Relaxed structures: GaAl2P2As

Films of GaAl2P2As with (11-20) faces were cut to different thicknesses. Each has the bulk's composition, and bare surfaces. Indices refer to the conventional cell of the ordered crystal (P3m1). The in-plane lattice was held at the bulk's, and all atoms relaxed.

The (11-20) surface of GaAl2P2As (P3m1), 3.9 Å film, relaxed in PBEsol (VASP):
12
Lattice="9.5797 0 0 0 6.774 0 0 0 14.9545" pbc="T T F"
As 5.463 0.967 6.168
P 8.654 5.426 6.346
P 2.257 3.214 6.366
Ga 3.297 1.311 7.201
Al 6.542 5.841 7.245
Al 0.133 3.563 7.263
Al 0.133 0.176 7.691
Al 6.542 2.454 7.709
Ga 3.297 4.698 7.753
P 8.654 2.039 8.608
P 2.257 6.601 8.589
As 5.463 4.354 8.787

The (11-20) surface of GaAl2P2As (P3m1), 5.9 Å film, relaxed in PBEsol (VASP):
18
Lattice="9.5797 0 0 0 6.774 0 0 0 16.9091" pbc="T T F"
As 5.598 1.171 6.195
P 2.368 3.382 6.331
P 8.823 5.642 6.342
Al 6.56 5.816 6.849
Ga 3.274 1.307 6.876
Al 0.117 3.558 6.899
Al 6.285 2.015 8.455
P 8.683 2.086 8.455
Ga 2.977 4.338 8.455
As 5.459 4.341 8.455
P 2.271 6.628 8.455
Al 9.457 6.581 8.455
Ga 3.274 1.307 10.033
Al 0.117 3.558 10.01
Al 6.56 5.816 10.06
P 2.368 3.382 10.578
P 8.823 5.642 10.567
As 5.598 1.171 10.715

The (11-20) surface of GaAl2P2As (P3m1), 7.8 Å film, relaxed in PBEsol (VASP):
24
Lattice="9.5797 0 0 0 6.774 0 0 0 18.8636" pbc="T T F"
As 5.582 1.162 6.138
P 8.818 5.636 6.332
P 2.386 3.392 6.352
Al 6.585 5.878 6.943
Ga 3.31 1.35 6.986
Al 0.167 3.612 7.026
Al 6.347 2.109 8.282
Al 9.495 6.654 8.344
Ga 3.055 4.419 8.371
P 8.721 2.135 8.514
As 5.51 4.398 8.514
P 2.292 6.672 8.502
As 5.51 1.011 10.349
P 8.721 5.522 10.35
P 2.292 3.285 10.362
Ga 3.055 1.032 10.492
Al 9.495 3.267 10.519
Al 6.347 5.496 10.582
Al 0.167 0.225 11.838
Al 6.585 2.491 11.921
Ga 3.31 4.737 11.877
P 2.386 0.005 12.511
P 8.818 2.249 12.532
As 5.582 4.55 12.725
